Relaxed structures: Ge5Si3C6

In Ge5Si3C6, every Si atom was replaced by Sn or Pb. Each began in the structure of Ge5Si3C6, and the atoms and the lattice relaxed within its symmetry.

Ge5Sn3C6 (Cm), relaxed in PBEsol (doubtful: two programs disagree under PBEsol):
{"group": "Cm", "cell": {"a": 28.354, "b": 3.266, "c": 4.867, "beta": 97.61}, "sites": [["C", "2a", 0.0239, 0.5, 0.2869], ["C", "2a", 0.0719, 0.5, 0.484], ["C", "2a", 0.1206, 0.5, 0.3651], ["C", "2a", 0.1815, 0, 0.9071], ["C", "2a", 0.412, 0.5, 0.9803], ["C", "2a", 0.4491, 0.5, 0.8314], ["Ge", "2a", 0.0135, 0, 0.0454], ["Ge", "2a", 0.0705, 0, 0.7268], ["Ge", "2a", 0.1298, 0, 0.1331], ["Ge", "2a", 0.1801, 0.5, 0.6649], ["Ge", "2a", 0.2682, 0.5, 0.5863], ["Sn", "2a", 0.2567, 0, 0.1129], ["Sn", "2a", 0.3675, 0, 0.1214], ["Sn", "2a", 0.4546, 0, 0.5043]]}

Ge5Sn3C6 (Cm), relaxed in HSE06:
{"group": "Cm", "cell": {"a": 28.689, "b": 3.275, "c": 4.848, "beta": 95.23}, "sites": [["C", "2a", 0.0236, 0.5, 0.3002], ["C", "2a", 0.0714, 0.5, 0.4893], ["C", "2a", 0.1197, 0.5, 0.3555], ["C", "2a", 0.1804, 0, 0.8856], ["C", "2a", 0.4153, 0.5, 0.018], ["C", "2a", 0.451, 0.5, 0.8558], ["Ge", "2a", 0.0144, 0, 0.0609], ["Ge", "2a", 0.0708, 0, 0.7299], ["Ge", "2a", 0.1292, 0, 0.1228], ["Ge", "2a", 0.1781, 0.5, 0.6434], ["Ge", "2a", 0.264, 0.5, 0.5334], ["Sn", "2a", 0.2554, 0, 0.0528], ["Sn", "2a", 0.3703, 0, 0.1703], ["Sn", "2a", 0.4563, 0, 0.5321]]}

Ge5Sn3C6 (Cm), relaxed in HISS:
{"group": "Cm", "cell": {"a": 28.521, "b": 3.261, "c": 4.809, "beta": 96.27}, "sites": [["C", "2a", 0.0229, 0.5, 0.2957], ["C", "2a", 0.0713, 0.5, 0.492], ["C", "2a", 0.12, 0.5, 0.3615], ["C", "2a", 0.1806, 0, 0.8981], ["C", "2a", 0.4154, 0.5, 0.9972], ["C", "2a", 0.4511, 0.5, 0.8355], ["Ge", "2a", 0.0141, 0, 0.0552], ["Ge", "2a", 0.0707, 0, 0.7317], ["Ge", "2a", 0.1292, 0, 0.1296], ["Ge", "2a", 0.1782, 0.5, 0.6566], ["Ge", "2a", 0.2642, 0.5, 0.556], ["Sn", "2a", 0.2553, 0, 0.0785], ["Sn", "2a", 0.371, 0, 0.1439], ["Sn", "2a", 0.4559, 0, 0.5183]]}

Ge5Pb3C6 (Cm), unstable to distortion according to a learned potential, relaxed in PBEsol:
{"group": "Cm", "cell": {"a": 29.876, "b": 3.257, "c": 4.775, "beta": 90.04}, "sites": [["C", "2a", 0.0482, 0, 0.818], ["C", "2a", 0.0821, 0, 0.9891], ["C", "2a", 0.3223, 0.5, 0.6527], ["C", "2a", 0.3829, 0, 0.1541], ["C", "2a", 0.4293, 0, 0.3021], ["C", "2a", 0.4734, 0, 0.1407], ["Ge", "2a", 0.1468, 0, 0.013], ["Ge", "2a", 0.3254, 0, 0.4063], ["Ge", "2a", 0.3749, 0.5, 0.9046], ["Ge", "2a", 0.4324, 0.5, 0.5509], ["Ge", "2a", 0.4852, 0.5, 0.9187], ["Pb", "2a", 0.0521, 0.5, 0.3989], ["Pb", "2a", 0.1803, 0.5, 0.5062], ["Pb", "2a", 0.2647, 0.5, 0.9948]]}

Ge5Pb3C6 (Cm), unstable to distortion according to a learned potential, relaxed in HSE06:
{"group": "Cm", "cell": {"a": 30.627, "b": 3.268, "c": 4.807, "beta": 90.61}, "sites": [["C", "2a", 0.0455, 0, 0.8601], ["C", "2a", 0.084, 0, 0.9505], ["C", "2a", 0.3248, 0.5, 0.6458], ["C", "2a", 0.3833, 0, 0.1494], ["C", "2a", 0.4291, 0, 0.3056], ["C", "2a", 0.472, 0, 0.141], ["Ge", "2a", 0.1459, 0, 0.0176], ["Ge", "2a", 0.3285, 0, 0.4028], ["Ge", "2a", 0.3765, 0.5, 0.902], ["Ge", "2a", 0.4322, 0.5, 0.5466], ["Ge", "2a", 0.4826, 0.5, 0.9233], ["Pb", "2a", 0.0462, 0.5, 0.3953], ["Pb", "2a", 0.1803, 0.5, 0.5284], ["Pb", "2a", 0.269, 0.5, 0.9816]]}

Ge5Pb3C6 (Cm), unstable to distortion according to a learned potential, relaxed in HISS:
{"group": "Cm", "cell": {"a": 30.595, "b": 3.243, "c": 4.807, "beta": 92.8}, "sites": [["C", "2a", 0.0459, 0, 0.95], ["C", "2a", 0.0861, 0, 0.9455], ["C", "2a", 0.3257, 0.5, 0.635], ["C", "2a", 0.3826, 0, 0.1539], ["C", "2a", 0.4284, 0, 0.3217], ["C", "2a", 0.4705, 0, 0.1624], ["Ge", "2a", 0.1483, 0, 0.9465], ["Ge", "2a", 0.3284, 0, 0.3932], ["Ge", "2a", 0.3766, 0.5, 0.9065], ["Ge", "2a", 0.4318, 0.5, 0.5616], ["Ge", "2a", 0.4822, 0.5, 0.953], ["Pb", "2a", 0.0431, 0.5, 0.4167], ["Pb", "2a", 0.1813, 0.5, 0.4528], ["Pb", "2a", 0.2691, 0.5, 0.9512]]}
